Relaxed structures: TiSiP2I2

Hydrostatic pressure was applied to TiSiP2I2. The atoms and the lattice relaxed at each pressure.

TiSiP2I2 (Pm), unstable to distortion according to a learned potential, relaxed in rev-vdW-DF2 (VASP):
{"group": "Pm", "cell": {"a": 6.353, "b": 3.564, "c": 6.785, "beta": 91.57}, "sites": [["I", "1a", 0.7358, 0, 0.6335], ["I", "1b", 0.2442, 0.5, 0.811], ["P", "1a", 0.2486, 0, 0.3369], ["P", "1b", 0.7694, 0.5, 0.1549], ["Si", "1a", 0.9882, 0, 0.1115], ["Ti", "1b", 0.0139, 0.5, 0.4523]]}

TiSiP2I2 (Pm), at 0.5 GPa, relaxed in r2SCAN+D3(BJ) (VASP):
{"group": "Pm", "cell": {"a": 6.386, "b": 3.553, "c": 6.775, "beta": 91.46}, "sites": [["I", "1a", 0.733, 0, 0.6319], ["I", "1b", 0.2408, 0.5, 0.8156], ["P", "1a", 0.2424, 0, 0.3394], ["P", "1b", 0.7795, 0.5, 0.1493], ["Si", "1a", 0.9935, 0, 0.1113], ["Ti", "1b", 0.0108, 0.5, 0.4525]]}

TiSiP2I2 (Pm), at 0.5 GPa, relaxed in rev-vdW-DF2 (VASP):
{"group": "Pm", "cell": {"a": 6.241, "b": 3.552, "c": 6.746, "beta": 91.29}, "sites": [["I", "1a", 0.7339, 0, 0.6358], ["I", "1b", 0.2455, 0.5, 0.813], ["P", "1a", 0.2542, 0, 0.334], ["P", "1b", 0.764, 0.5, 0.1568], ["Si", "1a", 0.9873, 0, 0.1092], ["Ti", "1b", 0.0151, 0.5, 0.4512]]}

TiSiP2I2 (Pm), at 1 GPa, relaxed in r2SCAN+D3(BJ) (VASP):
{"group": "Pm", "cell": {"a": 6.285, "b": 3.542, "c": 6.739, "beta": 91.16}, "sites": [["I", "1a", 0.7313, 0, 0.6344], ["I", "1b", 0.2418, 0.5, 0.8175], ["P", "1a", 0.2471, 0, 0.3369], ["P", "1b", 0.775, 0.5, 0.151], ["Si", "1a", 0.9934, 0, 0.1089], ["Ti", "1b", 0.0115, 0.5, 0.4513]]}

TiSiP2I2 (Pm), at 1 GPa, relaxed in rev-vdW-DF2 (VASP):
{"group": "Pm", "cell": {"a": 6.146, "b": 3.542, "c": 6.713, "beta": 91.17}, "sites": [["I", "1a", 0.7327, 0, 0.6373], ["I", "1b", 0.2467, 0.5, 0.8148], ["P", "1a", 0.2592, 0, 0.3317], ["P", "1b", 0.7589, 0.5, 0.1584], ["Si", "1a", 0.986, 0, 0.1074], ["Ti", "1b", 0.0165, 0.5, 0.4504]]}

TiSiP2I2 (Pm), at 2 GPa, relaxed in r2SCAN+D3(BJ) (VASP):
{"group": "Pm", "cell": {"a": 6.122, "b": 3.523, "c": 6.685, "beta": 90.87}, "sites": [["I", "1a", 0.7294, 0, 0.6376], ["I", "1b", 0.2441, 0.5, 0.8194], ["P", "1a", 0.2555, 0, 0.3323], ["P", "1b", 0.7662, 0.5, 0.1542], ["Si", "1a", 0.9909, 0, 0.1063], ["Ti", "1b", 0.0139, 0.5, 0.4502]]}

TiSiP2I2 (Pm), at 2 GPa, relaxed in rev-vdW-DF2 (VASP):
{"group": "Pm", "cell": {"a": 6.003, "b": 3.524, "c": 6.663, "beta": 90.98}, "sites": [["I", "1a", 0.731, 0, 0.6395], ["I", "1b", 0.2485, 0.5, 0.8176], ["P", "1a", 0.2671, 0, 0.3279], ["P", "1b", 0.7507, 0.5, 0.161], ["Si", "1a", 0.9839, 0, 0.1051], ["Ti", "1b", 0.0188, 0.5, 0.449]]}
